Relaxed structures: Zr4Fe2Ni2Bi3Sb

In Zr4Fe2Ni2Bi3Sb, every Ni atom was replaced by Pd or Pt. Each began in the structure of Zr4Fe2Ni2Bi3Sb, and the atoms and the lattice relaxed within its symmetry.

Zr4Fe2Ni2Bi3Sb (C2), relaxed in HSE06:
{"group": "C2", "cell": {"a": 13.701, "b": 6.149, "c": 6.147, "beta": 116.4}, "sites": [["Bi", "2a", 0, 0.1255, 0], ["Bi", "4c", 0.25, 0.1261, 0.7491], ["Fe", "4c", 0.1234, 0.869, 0.8676], ["Ni", "4c", 0.1231, 0.3793, 0.3775], ["Sb", "2b", 0, 0.6261, 0.5], ["Zr", "2a", 0, 0.6344, 0], ["Zr", "2b", 0, 0.1127, 0.5], ["Zr", "4c", 0.2474, 0.6262, 0.7575]]}

Zr4Fe2Ni2Bi3Sb (C2), relaxed in PBEsol:
{"group": "C2", "cell": {"a": 13.687, "b": 6.139, "c": 6.138, "beta": 116.41}, "sites": [["Bi", "2a", 0, 0.1222, 0], ["Bi", "4c", 0.25, 0.1259, 0.7526], ["Fe", "4c", 0.1234, 0.8695, 0.8679], ["Ni", "4c", 0.123, 0.3794, 0.3775], ["Sb", "2b", 0, 0.6289, 0.5], ["Zr", "2a", 0, 0.6292, 0], ["Zr", "2b", 0, 0.1183, 0.5], ["Zr", "4c", 0.2478, 0.6259, 0.7523]]}

Zr4Fe2Ni2Bi3Sb (C2), relaxed in r2SCAN:
{"group": "C2", "cell": {"a": 13.787, "b": 6.184, "c": 6.183, "beta": 116.42}, "sites": [["Bi", "2a", 0, 0.1228, 0], ["Bi", "4c", 0.25, 0.1259, 0.7519], ["Fe", "4c", 0.1234, 0.8693, 0.8677], ["Ni", "4c", 0.123, 0.3795, 0.3776], ["Sb", "2b", 0, 0.6285, 0.5], ["Zr", "2a", 0, 0.6304, 0], ["Zr", "2b", 0, 0.117, 0.5], ["Zr", "4c", 0.2476, 0.626, 0.7534]]}

Zr4Fe2Ni2Bi3Sb (C2), relaxed in r2SCAN+rVV10:
{"group": "C2", "cell": {"a": 13.74, "b": 6.162, "c": 6.161, "beta": 116.42}, "sites": [["Bi", "2a", 0, 0.1228, 0], ["Bi", "4c", 0.25, 0.1259, 0.7519], ["Fe", "4c", 0.1234, 0.8695, 0.8679], ["Ni", "4c", 0.1231, 0.3794, 0.3775], ["Sb", "2b", 0, 0.6284, 0.5], ["Zr", "2a", 0, 0.6301, 0], ["Zr", "2b", 0, 0.1174, 0.5], ["Zr", "4c", 0.2478, 0.6259, 0.7533]]}

Zr4Fe2Pd2Bi3Sb (C2), relaxed in PBEsol:
{"group": "C2", "cell": {"a": 13.895, "b": 6.286, "c": 6.275, "beta": 116.45}, "sites": [["Bi", "2a", 0, 0.1119, 0], ["Bi", "4c", 0.2499, 0.1268, 0.763], ["Fe", "4c", 0.1232, 0.8689, 0.8665], ["Pd", "4c", 0.123, 0.379, 0.3768], ["Sb", "2b", 0, 0.639, 0.5], ["Zr", "2a", 0, 0.6358, 0], ["Zr", "2b", 0, 0.1093, 0.5], ["Zr", "4c", 0.2476, 0.6274, 0.758]]}

Zr4Fe2Pd2Bi3Sb (C2), relaxed in r2SCAN:
{"group": "C2", "cell": {"a": 13.998, "b": 6.335, "c": 6.323, "beta": 116.44}, "sites": [["Bi", "2a", 0, 0.112, 0], ["Bi", "4c", 0.2499, 0.1269, 0.7629], ["Fe", "4c", 0.1232, 0.8685, 0.8661], ["Pd", "4c", 0.123, 0.379, 0.3767], ["Sb", "2b", 0, 0.6389, 0.5], ["Zr", "2a", 0, 0.6364, 0], ["Zr", "2b", 0, 0.1083, 0.5], ["Zr", "4c", 0.2472, 0.6278, 0.7585]]}

Zr4Fe2Pd2Bi3Sb (C2), relaxed in r2SCAN+rVV10:
{"group": "C2", "cell": {"a": 13.952, "b": 6.311, "c": 6.3, "beta": 116.45}, "sites": [["Bi", "2a", 0, 0.1121, 0], ["Bi", "4c", 0.2499, 0.1268, 0.7628], ["Fe", "4c", 0.1233, 0.8688, 0.8665], ["Pd", "4c", 0.123, 0.3789, 0.3767], ["Sb", "2b", 0, 0.6389, 0.5], ["Zr", "2a", 0, 0.6363, 0], ["Zr", "2b", 0, 0.1088, 0.5], ["Zr", "4c", 0.2475, 0.6275, 0.7585]]}

Zr4Fe2Pt2Bi3Sb (C2), relaxed in PBEsol:
{"group": "C2", "cell": {"a": 13.926, "b": 6.306, "c": 6.298, "beta": 116.43}, "sites": [["Bi", "2a", 0, 0.1052, 0], ["Bi", "4c", 0.2499, 0.127, 0.7704], ["Fe", "4c", 0.1231, 0.8688, 0.8659], ["Pt", "4c", 0.1231, 0.3793, 0.3769], ["Sb", "2b", 0, 0.6442, 0.5], ["Zr", "2a", 0, 0.6314, 0], ["Zr", "2b", 0, 0.1132, 0.5], ["Zr", "4c", 0.2477, 0.6279, 0.753]]}

Zr4Fe2Pt2Bi3Sb (C2), relaxed in r2SCAN:
{"group": "C2", "cell": {"a": 14.025, "b": 6.349, "c": 6.341, "beta": 116.41}, "sites": [["Bi", "2a", 0, 0.105, 0], ["Bi", "4c", 0.2499, 0.1271, 0.7706], ["Fe", "4c", 0.1231, 0.8685, 0.8654], ["Pt", "4c", 0.1231, 0.3794, 0.3769], ["Sb", "2b", 0, 0.6442, 0.5], ["Zr", "2a", 0, 0.6313, 0], ["Zr", "2b", 0, 0.1131, 0.5], ["Zr", "4c", 0.2474, 0.6282, 0.7528]]}

Zr4Fe2Pt2Bi3Sb (C2), relaxed in r2SCAN+rVV10:
{"group": "C2", "cell": {"a": 13.978, "b": 6.327, "c": 6.319, "beta": 116.43}, "sites": [["Bi", "2a", 0, 0.1054, 0], ["Bi", "4c", 0.2499, 0.127, 0.7702], ["Fe", "4c", 0.1231, 0.8688, 0.8659], ["Pt", "4c", 0.1231, 0.3793, 0.3769], ["Sb", "2b", 0, 0.644, 0.5], ["Zr", "2a", 0, 0.6316, 0], ["Zr", "2b", 0, 0.1131, 0.5], ["Zr", "4c", 0.2477, 0.6279, 0.7533]]}

Zr4Fe2Pd2Bi3Sb (C2), held on the lattice of Zr4Fe2Ni2Bi3Sb, relaxed in HSE06:
{"group": "C2", "cell": {"a": 13.701, "b": 6.149, "c": 6.147, "beta": 116.39}, "sites": [["Bi", "2a", 0, 0.1142, 0], ["Bi", "4c", 0.25, 0.1265, 0.7607], ["Fe", "4c", 0.1234, 0.8695, 0.8674], ["Pd", "4c", 0.1231, 0.3786, 0.3767], ["Sb", "2b", 0, 0.6367, 0.5], ["Zr", "2a", 0, 0.6387, 0], ["Zr", "2b", 0, 0.107, 0.5], ["Zr", "4c", 0.248, 0.6271, 0.7615]]}

Zr4Fe2Pd2Bi3Sb (C2), held on the lattice of Zr4Fe2Ni2Bi3Sb, relaxed in PBEsol:
{"group": "C2", "cell": {"a": 13.686, "b": 6.139, "c": 6.138, "beta": 116.41}, "sites": [["Bi", "2a", 0, 0.1124, 0], ["Bi", "4c", 0.25, 0.1262, 0.7626], ["Fe", "4c", 0.1233, 0.8698, 0.8678], ["Pd", "4c", 0.1231, 0.3787, 0.3768], ["Sb", "2b", 0, 0.6384, 0.5], ["Zr", "2a", 0, 0.6354, 0], ["Zr", "2b", 0, 0.1107, 0.5], ["Zr", "4c", 0.2484, 0.6268, 0.7584]]}

Zr4Fe2Pd2Bi3Sb (C2), held on the lattice of Zr4Fe2Ni2Bi3Sb, relaxed in r2SCAN:
{"group": "C2", "cell": {"a": 13.788, "b": 6.184, "c": 6.183, "beta": 116.42}, "sites": [["Bi", "2a", 0, 0.1125, 0], ["Bi", "4c", 0.25, 0.1263, 0.7624], ["Fe", "4c", 0.1233, 0.8696, 0.8675], ["Pd", "4c", 0.1231, 0.3788, 0.3768], ["Sb", "2b", 0, 0.6384, 0.5], ["Zr", "2a", 0, 0.636, 0], ["Zr", "2b", 0, 0.11, 0.5], ["Zr", "4c", 0.2481, 0.6269, 0.7589]]}

Zr4Fe2Pd2Bi3Sb (C2), held on the lattice of Zr4Fe2Ni2Bi3Sb, relaxed in r2SCAN+rVV10:
{"group": "C2", "cell": {"a": 13.74, "b": 6.162, "c": 6.161, "beta": 116.42}, "sites": [["Bi", "2a", 0, 0.1126, 0], ["Bi", "4c", 0.25, 0.1262, 0.7624], ["Fe", "4c", 0.1234, 0.8698, 0.8677], ["Pd", "4c", 0.1231, 0.3787, 0.3768], ["Sb", "2b", 0, 0.6383, 0.5], ["Zr", "2a", 0, 0.6359, 0], ["Zr", "2b", 0, 0.1103, 0.5], ["Zr", "4c", 0.2483, 0.6268, 0.7589]]}
